Computed properties of ScPb2TaO6 (Pmm2)

This crystal was derived from ScPb2TaO6 (Amm2; itself made from PbZrO3 by substitution) by rearranging the Sc and Ta atoms into a pattern of space group Pmm2.

The geometry is from PBEsol (VASP, 520 eV cutoff) under symmetry constraints. Single-point runs followed with the hybrid HSE06 (VASP). Values from the machine-learned potential MACE-MPA-0 follow a separate relaxation.

Computing times, on virtual CPUs of a shared server
Method | k-points | One run
PBEsol (VASP) | 4×4×3 | 3.1 min on 4 CPUs
r2SCAN (VASP) | 4×4×3 | 7.5 min on 2 CPUs
HSE06 (VASP) | 2×2×2 | 8.5 min on 8 CPUs
MACE-MPA-0 | n/a | under 1 s on 1 CPU
One run is the wall time to compute the 20-atom cell from scratch, at fixed geometry with those k-points, plus any analysis of its bands, orbitals and charges, which differs between methods.

A machine-learned potential finds that this structure, once disturbed, distorts and gains at least 9 meV per atom. Spin-orbit coupling is left out of the properties listed below, though the crystal holds Pb.

{"space_group": "Pmm2 (No. 25)", "abc_angstrom": [4.032, 5.769, 5.844], "angles": [90, 90, 90], "sites": [["O", "2g", 0, 0.2721, 0.2823], ["O", "2g", 0, 0.2491, 0.7994], ["O", "1c", 0.5, 0, 0.5617], ["O", "1d", 0.5, 0.5, 0.0366], ["Sc", "1a", 0, 0, 0.5049], ["Ta", "1b", 0, 0.5, 0.0183], ["Pb", "1c", 0.5, 0, 0.9539], ["Pb", "1d", 0.5, 0.5, 0.4752]]}

At 0 K, MACE-MPA-0 finds it unstable, with imaginary vibration at the zone centre (down to 77i cm⁻¹). In PBEsol another ordering, of space group Imm2, lies 17 meV/atom lower.

Property | PBEsol | HSE06 | MACE-MPA-0
Band gap (eV) | 2.54 | 3.65 | n/a
Formation energy (eV/atom) | −2.439 | n/a | −2.513
Volume per atom (Å³) | 13.59 | n/a | 14.18
Harmonic-mean electron mass (m_e) | 0.315 | n/a | n/a

In PBEsol the valence edge is mainly O p and Pb s; the conduction edge is mainly Pb p.

A sample of this composition has been made, with a cell that fits Fm-3m (Caranoni et al., 1993).